Computed properties of VRuBi (F-43m)

VRuBi was built from VRuAs (F-43m) by replacing As by Bi.

r2SCAN: meta-GGA DFT (our DFT code), gave the structure
HSE06: hybrid DFT (our DFT code), at the r2SCAN geometry
PBEsol: plane-wave DFT (our DFT code), relaxed for itself
PET-MAD-S 1.6: machine-learned potential, relaxed for itself

Computing times, on virtual CPUs of a shared AMD EPYC server
Method | k-points | One run
r2SCAN (our DFT code) | 8×8×8 | 21 s on 1 CPU
PBEsol (our DFT code) | 8×8×8 | 12 s on 1 CPU
r2SCAN+SOC (our DFT code) | 8×8×8 | 32 s on 1 CPU
TASK (GPAW) | 8×8×8 | not given
HSE06 (our DFT code) | 5×5×5 | 33 s on 1 CPU
M08-HX (VASP) | 5×5×5 | not given
PET-MAD-S 1.6 | n/a | under 1 s on 1 CPU
One run is the wall time to compute the 3-atom cell from scratch, at fixed geometry with those k-points, plus any analysis of its bands, orbitals and charges, which differs between methods.

Spin-orbit coupling is left out of the properties listed below, though the crystal holds Bi.

{"space_group": "F-43m (No. 216)", "abc_angstrom": [6.136, 6.136, 6.136], "angles": [90, 90, 90], "sites": [["V", "4a", 0, 0, 0], ["Bi", "4b", 0, 0, 0.5], ["Ru", "4c", 0.25, 0.25, 0.25]]}

Property | Method and value
Band gap (eV) | r2SCAN gives 0.48, HSE06 gives 1.08, PBEsol gives 0.19
Formation energy (eV/atom) | r2SCAN gives 0.090, PBEsol gives 0.178, PET-MAD-S 1.6 gives 0.111
Volume per atom (Å³) | r2SCAN gives 19.25, PBEsol gives 18.92, PET-MAD-S 1.6 gives 19.32
Bulk modulus (GPa) | PBEsol gives 159, PET-MAD-S 1.6 gives 160
Harmonic-mean electron mass (m_e) | r2SCAN gives 0.573
Harmonic-mean hole mass (m_e) | r2SCAN gives 0.76

In r2SCAN the gap is indirect; the valence edge is mainly Ru d and V d; the conduction edge is mainly V d. M08-HX typically makes a semiconductor's gap 2.1 eV too wide. The hybrid M08-HX in the program VASP disagrees on the band gap, giving 3.30 eV.

At 0 K, r2SCAN finds no imaginary vibration at the zone centre. In r2SCAN it is unstable against its elements.